Relaxed structures: KCdFCl2

In KCdFCl2, a fraction x of the Cl atoms was replaced by Br. Every composition used one cell of 10 atoms with 4 of these sites, and the atoms and the lattice relaxed.

KCdFCl2 (P21/m), relaxed in PBEsol (GPAW):
{"group": "P2_1/m", "cell": {"a": 7.329, "b": 3.926, "c": 9.19, "beta": 109.29}, "sites": [["Cd", "2e", 0.3672, 0.75, 0.8178], ["Cl", "2e", 0.2841, 0.25, 0.984], ["Cl", "2e", 0.4467, 0.25, 0.6573], ["F", "2e", 0.0767, 0.75, 0.6576], ["K", "2e", 0.1492, 0.75, 0.3922]]}

KCdFCl2 (P21/m), relaxed in r2SCAN (VASP):
{"group": "P2_1/m", "cell": {"a": 7.377, "b": 3.974, "c": 9.157, "beta": 108.99}, "sites": [["Cd", "2e", 0.3656, 0.75, 0.8166], ["Cl", "2e", 0.2829, 0.25, 0.9868], ["Cl", "2e", 0.4425, 0.25, 0.6537], ["F", "2e", 0.0761, 0.75, 0.6572], ["K", "2e", 0.1472, 0.75, 0.3878]]}

K2Cd2F2BrCl3 (Pm), relaxed in PBEsol (GPAW):
{"group": "Pm", "cell": {"a": 7.448, "b": 3.972, "c": 9.583, "beta": 110.69}, "sites": [["Br", "1a", 0.1905, 0, 0.6682], ["Cd", "1a", 0.5735, 0, 0.1862], ["Cd", "1b", 0.4383, 0.5, 0.8205], ["Cl", "1a", 0.6815, 0, 0.9582], ["Cl", "1b", 0.3306, 0.5, 0.0482], ["Cl", "1b", 0.7992, 0.5, 0.3279], ["F", "1a", 0.4384, 0, 0.3514], ["F", "1b", 0.5594, 0.5, 0.647], ["K", "1a", 0.7324, 0, 0.5978], ["K", "1b", 0.2562, 0.5, 0.3946]]}

K2Cd2F2BrCl3 (Pm), relaxed in r2SCAN (VASP):
{"group": "Pm", "cell": {"a": 7.498, "b": 4.016, "c": 9.622, "beta": 110.77}, "sites": [["Br", "1a", 0.1907, 0, 0.6662], ["Cd", "1a", 0.5735, 0, 0.1872], ["Cd", "1b", 0.4384, 0.5, 0.8195], ["Cl", "1a", 0.6838, 0, 0.9588], ["Cl", "1b", 0.3287, 0.5, 0.0477], ["Cl", "1b", 0.7989, 0.5, 0.3304], ["F", "1a", 0.4388, 0, 0.3522], ["F", "1b", 0.5587, 0.5, 0.6458], ["K", "1a", 0.733, 0, 0.5997], ["K", "1b", 0.2555, 0.5, 0.3923]]}

KCdFBrCl (Pm), relaxed in PBEsol (GPAW):
{"group": "Pm", "cell": {"a": 7.4, "b": 3.995, "c": 9.696, "beta": 111.28}, "sites": [["Br", "1a", 0.1937, 0, 0.671], ["Br", "1a", 0.7126, 0, 0.9675], ["Cd", "1a", 0.5666, 0, 0.1867], ["Cd", "1b", 0.4439, 0.5, 0.8199], ["Cl", "1b", 0.3289, 0.5, 0.0435], ["Cl", "1b", 0.7922, 0.5, 0.3345], ["F", "1a", 0.4268, 0, 0.3466], ["F", "1b", 0.5577, 0.5, 0.6437], ["K", "1a", 0.7281, 0, 0.592], ["K", "1b", 0.2494, 0.5, 0.3945]]}

KCdFBrCl (Pm), relaxed in r2SCAN (VASP):
{"group": "Pm", "cell": {"a": 7.443, "b": 4.046, "c": 9.738, "beta": 111.92}, "sites": [["Br", "1a", 0.1944, 0, 0.6669], ["Br", "1a", 0.7175, 0, 0.971], ["Cd", "1a", 0.566, 0, 0.1879], ["Cd", "1b", 0.4448, 0.5, 0.8189], ["Cl", "1b", 0.3257, 0.5, 0.0409], ["Cl", "1b", 0.7912, 0.5, 0.3388], ["F", "1a", 0.4257, 0, 0.3465], ["F", "1b", 0.5581, 0.5, 0.6435], ["K", "1a", 0.7293, 0, 0.5955], ["K", "1b", 0.2473, 0.5, 0.3901]]}

K2Cd2F2Br3Cl (Pm), relaxed in PBEsol (GPAW):
{"group": "Pm", "cell": {"a": 7.553, "b": 4.042, "c": 9.711, "beta": 110.74}, "sites": [["Br", "1a", 0.192, 0, 0.6718], ["Br", "1a", 0.6967, 0, 0.9586], ["Br", "1b", 0.8047, 0.5, 0.3377], ["Cd", "1a", 0.5638, 0, 0.184], ["Cd", "1b", 0.4348, 0.5, 0.8162], ["Cl", "1b", 0.3318, 0.5, 0.0458], ["F", "1a", 0.4331, 0, 0.3487], ["F", "1b", 0.5537, 0.5, 0.6432], ["K", "1a", 0.7258, 0, 0.5985], ["K", "1b", 0.2636, 0.5, 0.3955]]}

K2Cd2F2Br3Cl (Pm), relaxed in r2SCAN (VASP):
{"group": "Pm", "cell": {"a": 7.566, "b": 4.09, "c": 9.736, "beta": 109.37}, "sites": [["Br", "1a", 0.191, 0, 0.6747], ["Br", "1a", 0.6969, 0, 0.9539], ["Br", "1b", 0.8053, 0.5, 0.3355], ["Cd", "1a", 0.5664, 0, 0.1841], ["Cd", "1b", 0.4323, 0.5, 0.8161], ["Cl", "1b", 0.3322, 0.5, 0.05], ["F", "1a", 0.4359, 0, 0.3512], ["F", "1b", 0.5508, 0.5, 0.641], ["K", "1a", 0.7242, 0, 0.5969], ["K", "1b", 0.265, 0.5, 0.3967]]}

KCdFBr2 (P21/m), relaxed in PBEsol (GPAW):
{"group": "P2_1/m", "cell": {"a": 7.516, "b": 4.067, "c": 9.828, "beta": 111.56}, "sites": [["Br", "2e", 0.1982, 0.25, 0.664], ["Br", "2e", 0.3017, 0.75, 0.0363], ["Cd", "2e", 0.441, 0.75, 0.8149], ["F", "2e", 0.4353, 0.25, 0.3523], ["K", "2e", 0.2676, 0.75, 0.3996]]}

KCdFBr2 (P21/m), relaxed in r2SCAN (VASP):
{"group": "P2_1/m", "cell": {"a": 7.522, "b": 4.118, "c": 9.854, "beta": 110.25}, "sites": [["Br", "2e", 0.1975, 0.25, 0.6659], ["Br", "2e", 0.3014, 0.75, 0.0407], ["Cd", "2e", 0.4383, 0.75, 0.8147], ["F", "2e", 0.4379, 0.25, 0.3544], ["K", "2e", 0.2691, 0.75, 0.4008]]}
